Monoclinic In2TeS from first principles

This crystal was modelled from In2TeS (Pmn21; itself made from InS by substitution) by rearranging the S and Te atoms into a pattern of space group Cm.

Structure relaxed by PBE in the program VASP. Also run on that structure: the hybrid HSE06@PBE (GPAW). Relaxed separately: the machine-learned potential PET-MAD-S 1.6.

Computing times, on virtual CPUs of a shared server
Method | k-points | One run
PBE (VASP) | 4×4×4 | not given
r2SCAN (VASP) | 4×4×4 | not given
HSE06@PBE (GPAW) | 2×2×2 | 5.7 min on 6 CPUs
PET-MAD-S 1.6 | n/a | under 1 s on 1 CPU
One run is the wall time to compute the 16-atom cell from scratch, at fixed geometry with those k-points, plus any analysis of its bands, orbitals and charges, which differs between methods.

The HSE06@PBE k-mesh misses a band edge, which was reached by a step of 0.25 eV along the PBE bands. Spin-orbit coupling is left out of the properties listed below, though the crystal holds Te. The formation energy's elemental references include the S8 molecule.

The crystal is monoclinic (Cm). Its primitive cell in fractional coordinates:
a, b, c = 6.662, 6.662, 11.961 Å; α, β, γ = 103.32°, 102.88°, 100.74°
S 0.9073 0.7507 0.158
S 0.8416 0.5099 0.8515
S 0.5016 0.8269 0.3396
S 0.0127 0.338 0.3396
Te 0.4321 0.2224 0.1545
Te 0.7107 0.9145 0.6431
Te 0.2286 0.4324 0.6431
Te 0.31 0.0407 0.8507
In 0.1264 0.9741 0.6005
In 0.6622 0.4692 0.6313
In 0.1188 0.7464 0.3652
In 0.6467 0.2454 0.3922
In 0.7727 0.1371 0.8893
In 0.2522 0.6166 0.8893
In 0.5005 0.6502 0.1261
In 0.9759 0.1256 0.1261

Property | PBE | HSE06@PBE | PET-MAD-S 1.6
Band gap (eV) | 0.80 | 1.23 | n/a
Formation energy (eV/atom) | −0.366 | n/a | −0.535
Volume per atom (Å³) | 30.47 | n/a | 29.06
Bulk modulus (GPa) | n/a | n/a | 25

In PBE the gap is indirect; the conduction edge is mainly In s and Te p.

At 0 K, PET-MAD-S 1.6 finds no imaginary vibration in a supercell of 64 atoms. In PBE another ordering, of space group Fdd2, lies 8 meV/atom lower.